Relaxed structures: In2Ga2Al3N7

One point defect at a time was put into In2Ga2Al3N7: Ga-on-Al antisite (site 1 of 3); Al-on-In antisite (site 1 of 2). The perfect cell has 28 atoms. Its lattice was held, and the atoms relaxed.

In2Ga2Al3N7 (Cm), relaxed in HSE06:
{"group": "Cm", "cell": {"a": 23.145, "b": 3.229, "c": 4.579, "beta": 101.26}, "sites": [["Al", "2a", 0.0701, 0.5, 0.5783], ["Al", "2a", 0.1387, 0, 0.1423], ["Al", "2a", 0.2846, 0, 0.2776], ["Ga", "2a", 0.0047, 0, 0.0098], ["Ga", "2a", 0.4328, 0, 0.4335], ["In", "2a", 0.2099, 0.5, 0.7092], ["In", "2a", 0.3595, 0.5, 0.8578], ["N", "2a", 0.0024, 0.5, 0.7575], ["N", "2a", 0.0738, 0, 0.3458], ["N", "2a", 0.1333, 0.5, 0.9094], ["N", "2a", 0.2121, 0, 0.4112], ["N", "2a", 0.2847, 0.5, 0.0619], ["N", "2a", 0.3566, 0, 0.5579], ["N", "2a", 0.4368, 0.5, 0.1979]]}

A neutral Ga-on-Al antisite (site 1 of 3) in In2Ga2Al3N7 (Cm), 28-atom cell, relaxed in HSE06:
28
Lattice="-0.9011 3.2285 4.4899 0.9011 3.2285 -4.4899 -11.5726 -1.6143 -0.017" pbc="T T T"
In -7.561 1.611 -3.869
N -7.798 3.228 -2.544
Ga -9.647 3.229 -1.961
N -4.49 3.229 -1.861
N -1.384 3.228 -1.556
Al -6.338 0 -1.257
Ga -6.338 3.228 -1.261
N -9.939 1.614 -0.907
Al -3.06 3.229 -0.639
N -6.54 1.579 -0.256
N -6.539 4.878 -0.255
Ga -0.101 3.228 -0.043
N -3.16 1.615 0.398
N -3.155 4.842 0.399
In -8.461 1.617 0.622
N -0.28 1.614 1.086
N -0.267 4.843 1.089
In -5.105 1.617 1.299
In -5.103 4.84 1.299
Al -2.005 1.613 1.89
Al -1.997 4.844 1.891
N -8.653 3.229 1.975
Ga -10.526 3.228 2.531
N -5.442 3.228 2.638
N -2.298 3.229 2.929
N -10.845 1.614 3.583
Al -3.98 3.228 3.845
Ga -1.011 3.229 4.444

A neutral Ga-on-Al antisite (site 1 of 3) in In2Ga2Al3N7 (Cm), 28-atom cell, relaxed in r2SCAN:
28
Lattice="-0.9078 3.2255 4.4929 0.9078 3.2255 -4.4929 -11.6015 -1.6128 -0.0054" pbc="T T T"
N -7.819 3.225 -2.53
Ga -9.67 3.225 -1.957
N -4.497 3.225 -1.848
N -1.391 3.226 -1.557
Al -6.351 0 -1.252
Ga -6.35 3.225 -1.257
N -9.967 1.612 -0.903
Al -3.065 3.225 -0.631
N -6.556 1.576 -0.254
N -6.556 4.875 -0.253
Ga -0.099 3.225 -0.047
N -3.163 1.612 0.404
N -3.158 4.839 0.405
In -8.484 1.617 0.628
In -8.486 4.834 0.627
N -0.285 1.613 1.084
N -0.274 4.838 1.087
In -5.119 1.616 1.305
In -5.116 4.835 1.305
Al -2.009 1.612 1.895
Al -2.002 4.839 1.896
N -8.679 3.226 1.993
Ga -10.556 3.226 2.537
N -5.458 3.226 2.655
N -2.31 3.225 2.934
N -10.879 1.613 3.589
Al -3.992 3.226 3.854
Ga -1.014 3.226 4.444

A neutral Al-on-In antisite (site 1 of 2) in In2Ga2Al3N7 (Cm), 28-atom cell, relaxed in HSE06:
28
Lattice="-0.9011 3.2285 4.4899 0.9011 3.2285 -4.4899 -11.5726 -1.6143 -0.017" pbc="T T T"
Al -7.54 1.614 -3.854
In -4.312 1.614 -3.213
N -7.723 3.092 -2.664
Ga -9.573 0.003 -1.951
Ga -9.567 3.225 -1.95
N -4.576 3.239 -1.842
N -1.403 3.232 -1.543
Al -6.39 0.007 -1.281
Al -6.397 3.221 -1.282
N -9.926 1.615 -0.91
Al -3.099 3.231 -0.638
N -6.545 1.614 -0.3
N -6.744 4.843 -0.273
Ga -0.093 3.229 -0.04
N -3.161 1.617 0.415
N -3.21 4.84 0.426
In -8.453 1.613 0.625
N -0.241 1.625 1.113
N -0.257 4.833 1.114
In -5.127 1.614 1.292
N -8.623 3.364 1.827
Al -1.983 1.614 1.904
Al -2.006 4.843 1.904
N -5.461 3.219 2.654
N -2.256 3.226 2.967
N -10.659 1.614 3.704
Al -3.976 3.227 3.86
Ga -0.92 3.228 4.472

A neutral Al-on-In antisite (site 1 of 2) in In2Ga2Al3N7 (Cm), 28-atom cell, relaxed in r2SCAN:
28
Lattice="-0.9078 3.2255 4.4929 0.9078 3.2255 -4.4929 -11.6015 -1.6128 -0.0054" pbc="T T T"
Al -7.556 1.613 -3.848
N -7.738 3.088 -2.654
Ga -9.588 3.223 -1.946
N -4.587 3.235 -1.834
N -1.405 3.229 -1.543
Al -6.404 0.004 -1.273
Al -6.41 3.221 -1.274
N -9.953 1.613 -0.904
Al -3.105 3.228 -0.636
N -6.561 1.612 -0.296
N -6.767 4.838 -0.266
Ga -0.092 3.226 -0.04
N -3.167 1.616 0.416
N -3.214 4.836 0.428
In -8.474 1.612 0.632
N -0.248 1.623 1.115
N -0.263 4.829 1.115
In -5.139 1.613 1.296
In -5.225 4.839 1.28
N -8.646 3.362 1.84
Al -1.992 1.614 1.908
Al -2.014 4.838 1.91
Ga -10.502 3.228 2.546
N -5.479 3.216 2.664
N -2.266 3.223 2.974
N -10.686 1.612 3.713
Al -3.99 3.224 3.866
Ga -0.922 3.226 4.473
